Relaxed structures: IrAl3

The amount of Pt in IrAl3 was varied, by putting it in place of one Ir atom in cells of 72, 32 and 16 atoms. In each cell the atoms and the lattice relaxed.

IrAl3 (P63/mmc), relaxed in WC (Quantum ESPRESSO):
{"group": "P6_3/mmc", "cell": {"a": 4.273, "c": 7.745}, "sites": [["Al", "2b", 0, 0, 0.25], ["Al", "4f", "1/3", "2/3", 0.5792], ["Ir", "2c", "1/3", "2/3", 0.25]]}

IrAl3 (P63/mmc), relaxed in LAK (VASP):
{"group": "P6_3/mmc", "cell": {"a": 4.275, "c": 7.751}, "sites": [["Al", "2b", 0, 0, 0.25], ["Al", "4f", "1/3", "2/3", 0.58], ["Ir", "2c", "1/3", "2/3", 0.25]]}

IrAl3 (P63/mmc), relaxed in sX-LDA (VASP):
{"group": "P6_3/mmc", "cell": {"a": 4.207, "c": 7.622}, "sites": [["Al", "2b", 0, 0, 0.25], ["Al", "4f", "1/3", "2/3", 0.5784], ["Ir", "2c", "1/3", "2/3", 0.25]]}

IrAl3 (P63/mmc), relaxed in optB88-vdW (SIESTA):
{"group": "P6_3/mmc", "cell": {"a": 4.325, "c": 7.844}, "sites": [["Al", "2b", 0, 0, 0.25], ["Al", "4f", "1/3", "2/3", 0.5789], ["Ir", "2c", "1/3", "2/3", 0.25]]}

Pt substituting for Ir in IrAl3 (P63/mmc), 5.56% Pt, relaxed in r2SCAN (our DFT code):
{"group": "R3m", "cell": {"a": 12.825, "c": 23.216}, "sites": [["Al", "3a", 0, 0, 0.0826], ["Al", "3a", 0, 0, 0.1958], ["Al", "3a", 0, 0, 0.4157], ["Al", "3a", 0, 0, 0.529], ["Al", "3a", 0, 0, 0.7486], ["Al", "3a", 0, 0, 0.8616], ["Al", "9b", 0.11, 0.555, 0.6389], ["Al", "9b", 0.1106, 0.2211, 0.6387], ["Al", "9b", 0.1108, 0.5554, 0.472], ["Al", "9b", 0.1108, 0.5554, 0.9725], ["Al", "9b", 0.1111, 0.2222, 0.1382], ["Al", "9b", 0.1111, 0.5556, 0.1397], ["Al", "9b", 0.22, 0.4401, 0.6961], ["Al", "9b", 0.2202, 0.4405, 0.5817], ["Al", "9b", 0.2217, 0.1109, 0.2489], ["Al", "9b", 0.2217, 0.1109, 0.3624], ["Al", "9b", 0.2218, 0.1109, 0.6956], ["Al", "9b", 0.2222, 0.4444, 0.2487], ["Al", "18c", 0.0002, 0.3324, 0.1955], ["Al", "18c", 0.0007, 0.3349, 0.0823], ["Ir", "3a", 0, 0, 0.3057], ["Ir", "3a", 0, 0, 0.6388], ["Ir", "9b", 0.2218, 0.1109, 0.1389], ["Ir", "9b", 0.222, 0.111, 0.8055], ["Ir", "9b", 0.2221, 0.4442, 0.1389], ["Ir", "18c", 0.0005, 0.3335, 0.6389], ["Pt", "3a", 0, 0, 0.9721]]}

Pt substituting for Ir in IrAl3 (P63/mmc), 5.56% Pt, relaxed in PBEsol (our DFT code):
{"group": "R3m", "cell": {"a": 12.816, "c": 23.195}, "sites": [["Al", "3a", 0, 0, 0.0822], ["Al", "3a", 0, 0, 0.196], ["Al", "3a", 0, 0, 0.4155], ["Al", "3a", 0, 0, 0.5293], ["Al", "3a", 0, 0, 0.7484], ["Al", "3a", 0, 0, 0.862], ["Al", "9b", 0.1101, 0.5551, 0.6389], ["Al", "9b", 0.1105, 0.2211, 0.6385], ["Al", "9b", 0.1107, 0.5554, 0.472], ["Al", "9b", 0.1108, 0.5554, 0.9724], ["Al", "9b", 0.1111, 0.5555, 0.1399], ["Al", "9b", 0.1111, 0.2222, 0.1383], ["Al", "9b", 0.2199, 0.4398, 0.6963], ["Al", "9b", 0.2202, 0.4403, 0.5814], ["Al", "9b", 0.2216, 0.1108, 0.2487], ["Al", "9b", 0.2217, 0.1108, 0.3626], ["Al", "9b", 0.2217, 0.1109, 0.6958], ["Al", "9b", 0.2222, 0.4443, 0.2484], ["Al", "18c", 0.0001, 0.3322, 0.1958], ["Al", "18c", 0.0009, 0.3352, 0.082], ["Ir", "3a", 0, 0, 0.3057], ["Ir", "3a", 0, 0, 0.6388], ["Ir", "9b", 0.2218, 0.1109, 0.1389], ["Ir", "9b", 0.2218, 0.1109, 0.8055], ["Ir", "9b", 0.2221, 0.4441, 0.1389], ["Ir", "18c", 0.0006, 0.3335, 0.6389], ["Pt", "3a", 0, 0, 0.9722]]}

Pt substituting for Ir in IrAl3 (P63/mmc), 5.56% Pt, relaxed in HSE06 (our DFT code):
{"group": "R3m", "cell": {"a": 12.804, "c": 23.161}, "sites": [["Al", "3a", 0, 0, 0.0824], ["Al", "3a", 0, 0, 0.1959], ["Al", "3a", 0, 0, 0.4156], ["Al", "3a", 0, 0, 0.5291], ["Al", "3a", 0, 0, 0.7485], ["Al", "3a", 0, 0, 0.8618], ["Al", "9b", 0.1099, 0.555, 0.6388], ["Al", "9b", 0.1105, 0.2211, 0.6387], ["Al", "9b", 0.1108, 0.5554, 0.472], ["Al", "9b", 0.1108, 0.5554, 0.9725], ["Al", "9b", 0.1111, 0.5555, 0.8048], ["Al", "9b", 0.1111, 0.2222, 0.4731], ["Al", "9b", 0.22, 0.4399, 0.6962], ["Al", "9b", 0.2202, 0.4403, 0.5815], ["Al", "9b", 0.2216, 0.1108, 0.2488], ["Al", "9b", 0.2217, 0.1109, 0.6957], ["Al", "9b", 0.2218, 0.1109, 0.3625], ["Al", "9b", 0.2222, 0.4444, 0.2486], ["Al", "18c", 0.0001, 0.3322, 0.1956], ["Al", "18c", 0.0007, 0.335, 0.0822], ["Ir", "3a", 0, 0, 0.3057], ["Ir", "3a", 0, 0, 0.6388], ["Ir", "9b", 0.2218, 0.1109, 0.1389], ["Ir", "9b", 0.222, 0.111, 0.8055], ["Ir", "9b", 0.2221, 0.4442, 0.1389], ["Ir", "18c", 0.0005, 0.3334, 0.6389], ["Pt", "3a", 0, 0, 0.9722]]}

Pt substituting for Ir in IrAl3 (P63/mmc), 12.5% Pt, relaxed in r2SCAN (our DFT code):
{"group": "P-6m2", "cell": {"a": 8.559, "c": 7.736}, "sites": [["Al", "1e", "2/3", "1/3", 0], ["Al", "1f", "2/3", "1/3", 0.5], ["Al", "2g", 0, 0, 0.1707], ["Al", "2h", "1/3", "2/3", 0.3306], ["Al", "3j", 0.1658, 0.3316, 0], ["Al", "3k", 0.1666, 0.3332, 0.5], ["Al", "6n", 0.3324, 0.1662, 0.3304], ["Al", "6n", 0.5028, 0.0056, 0.1719], ["Ir", "1b", 0, 0, 0.5], ["Ir", "3j", 0.3338, 0.1669, 0], ["Ir", "3k", 0.0011, 0.5005, 0.5], ["Pt", "1c", "1/3", "2/3", 0]]}

Pt substituting for Ir in IrAl3 (P63/mmc), 12.5% Pt, relaxed in PBEsol (our DFT code):
{"group": "P-6m2", "cell": {"a": 8.553, "c": 7.728}, "sites": [["Al", "1c", "1/3", "2/3", 0], ["Al", "1d", "1/3", "2/3", 0.5], ["Al", "2g", 0, 0, 0.1702], ["Al", "2i", "2/3", "1/3", 0.3287], ["Al", "3j", 0.3334, 0.1667, 0], ["Al", "3k", 0.335, 0.1675, 0.5], ["Al", "6n", 0.1695, 0.3389, 0.3275], ["Al", "6n", 0.5006, 0.0012, 0.1703], ["Ir", "1e", "2/3", "1/3", 0], ["Ir", "3j", 0.1662, 0.3324, 0], ["Ir", "3k", 0.0007, 0.5003, 0.5], ["Pt", "1b", 0, 0, 0.5]]}

Pt substituting for Ir in IrAl3 (P63/mmc), 12.5% Pt, relaxed in HSE06 (our DFT code):
{"group": "P-6m2", "cell": {"a": 8.545, "c": 7.718}, "sites": [["Al", "1c", "1/3", "2/3", 0], ["Al", "1d", "1/3", "2/3", 0.5], ["Al", "2g", 0, 0, 0.3289], ["Al", "2i", "2/3", "1/3", 0.1698], ["Al", "3j", 0.3332, 0.1666, 0], ["Al", "3k", 0.3315, 0.1657, 0.5], ["Al", "6n", 0.0058, 0.5029, 0.3276], ["Al", "6n", 0.1661, 0.3323, 0.1699], ["Ir", "1a", 0, 0, 0], ["Ir", "3j", 0.5006, 0.0011, 0], ["Ir", "3k", 0.1669, 0.3338, 0.5], ["Pt", "1f", "2/3", "1/3", 0.5]]}

Pt substituting for Ir in IrAl3 (P63/mmc), 25% Pt, relaxed in r2SCAN (our DFT code):
16
Lattice="4.2857 0 0 -2.1428 3.7115 0 0 0 15.4326" pbc="T T T"
Al 2.14 1.234 0.675
Pt -0.003 2.472 1.844
Al 2.14 3.709 2.364
Al 2.14 1.234 3.355
Al -0.003 2.472 4.432
Al 2.14 3.709 5.454
Ir 2.14 1.234 5.831
Al -0.003 2.472 7.045
Al 2.14 1.234 8.309
Al 2.14 3.709 9.616
Ir -0.003 2.472 9.655
Al 2.14 1.234 10.947
Al -0.003 2.472 12.182
Ir 2.14 1.234 13.521
Al 2.14 3.709 13.525
Al -0.003 2.472 14.793

Pt substituting for Ir in IrAl3 (P63/mmc), 25% Pt, relaxed in PBEsol (our DFT code):
16
Lattice="4.2866 0 0 -2.1433 3.7123 0 0 0 15.4134" pbc="T T T"
Al 2.14 1.235 0.656
Pt -0.003 2.472 1.853
Al 2.14 3.71 2.305
Al 2.14 1.235 3.338
Al -0.003 2.472 4.436
Al 2.14 3.71 5.509
Ir 2.14 1.235 5.814
Al -0.003 2.472 7.053
Al 2.14 1.235 8.301
Ir -0.003 2.472 9.638
Al 2.14 3.71 9.615
Al 2.14 1.235 10.941
Al -0.003 2.472 12.162
Ir 2.14 1.235 13.504
Al 2.14 3.71 13.498
Al -0.003 2.472 14.774

Pt substituting for Ir in IrAl3 (P63/mmc), 25% Pt, relaxed in WC (Quantum ESPRESSO):
16
Lattice="4.2919 0 0 -2.1459 3.7169 0 0 0 15.4307" pbc="T T T"
Al 2.143 1.236 0.658
Pt -0.003 2.475 1.855
Al 2.143 3.714 2.313
Al 2.143 1.236 3.339
Al -0.003 2.475 4.44
Al 2.143 3.714 5.51
Ir 2.143 1.236 5.819
Al -0.003 2.475 7.061
Al 2.143 1.236 8.31
Ir -0.003 2.475 9.648
Al 2.143 3.714 9.626
Al 2.143 1.236 10.954
Al -0.003 2.475 12.176
Ir 2.143 1.236 13.52
Al 2.143 3.714 13.512
Al -0.003 2.475 14.792

Pt substituting for Ir in IrAl3 (P63/mmc), 25% Pt, relaxed in LAK (VASP):
16
Lattice="4.2898 0 0 -2.1449 3.7151 0 0 0 15.46" pbc="T T T"
Al 2.142 1.236 0.684
Pt -0.003 2.474 1.843
Al 2.142 3.712 2.395
Al 2.142 1.236 3.365
Al -0.003 2.474 4.434
Al 2.142 3.712 5.436
Ir 2.142 1.236 5.846
Al -0.003 2.474 7.049
Al 2.142 1.236 8.326
Al 2.142 3.712 9.638
Ir -0.003 2.474 9.672
Al 2.142 1.236 10.966
Al -0.003 2.474 12.206
Ir 2.142 1.236 13.547
Al 2.142 3.712 13.542
Al -0.003 2.474 14.817

Pt substituting for Ir in IrAl3 (P63/mmc), 25% Pt, relaxed in sX-LDA (VASP):
16
Lattice="4.23 0 0 -2.115 3.6633 0 0 0 15.2063" pbc="T T T"
Al 2.112 1.218 0.636
Pt -0.003 2.439 1.818
Al 2.112 3.66 2.273
Al 2.112 1.218 3.311
Al -0.003 2.439 4.372
Al 2.112 3.66 5.448
Ir 2.112 1.218 5.741
Al -0.003 2.439 6.969
Al 2.112 1.218 8.183
Ir -0.003 2.439 9.506
Al 2.112 3.66 9.49
Al 2.112 1.218 10.802
Al -0.003 2.439 11.984
Ir 2.112 1.218 13.323
Al 2.112 3.66 13.306
Al -0.003 2.439 14.575

Pt substituting for Ir in IrAl3 (P63/mmc), 25% Pt, relaxed in HSE06 (our DFT code):
16
Lattice="4.2805 0 0 -2.1402 3.707 0 0 0 15.4082" pbc="T T T"
Al 2.137 1.233 0.657
Pt -0.003 2.469 1.849
Al 2.137 3.704 2.311
Al 2.137 1.233 3.345
Al -0.003 2.469 4.435
Al 2.137 3.704 5.499
Ir 2.137 1.233 5.813
Al -0.003 2.469 7.048
Al 2.137 1.233 8.293
Ir -0.003 2.469 9.639
Al 2.137 3.704 9.605
Al 2.137 1.233 10.933
Al -0.003 2.469 12.158
Ir 2.137 1.233 13.496
Al 2.137 3.704 13.5
Al -0.003 2.469 14.771

Pt substituting for Ir in IrAl3 (P63/mmc), 25% Pt, relaxed in optB88-vdW (SIESTA):
16
Lattice="4.3496 0 0 -2.1748 3.7668 0 0 0 15.6224" pbc="T T T"
Al 2.172 1.253 0.675
Pt -0.003 2.508 1.868
Al 2.172 3.764 2.385
Al 2.172 1.253 3.389
Al -0.003 2.508 4.488
Al 2.172 3.764 5.549
Ir 2.172 1.253 5.894
Al -0.003 2.508 7.142
Al 2.172 1.253 8.404
Al 2.172 3.764 9.735
Ir -0.003 2.508 9.77
Al 2.172 1.253 11.089
Al -0.003 2.508 12.323
Ir 2.172 1.253 13.685
Al 2.172 3.764 13.691
Al -0.003 2.508 14.979
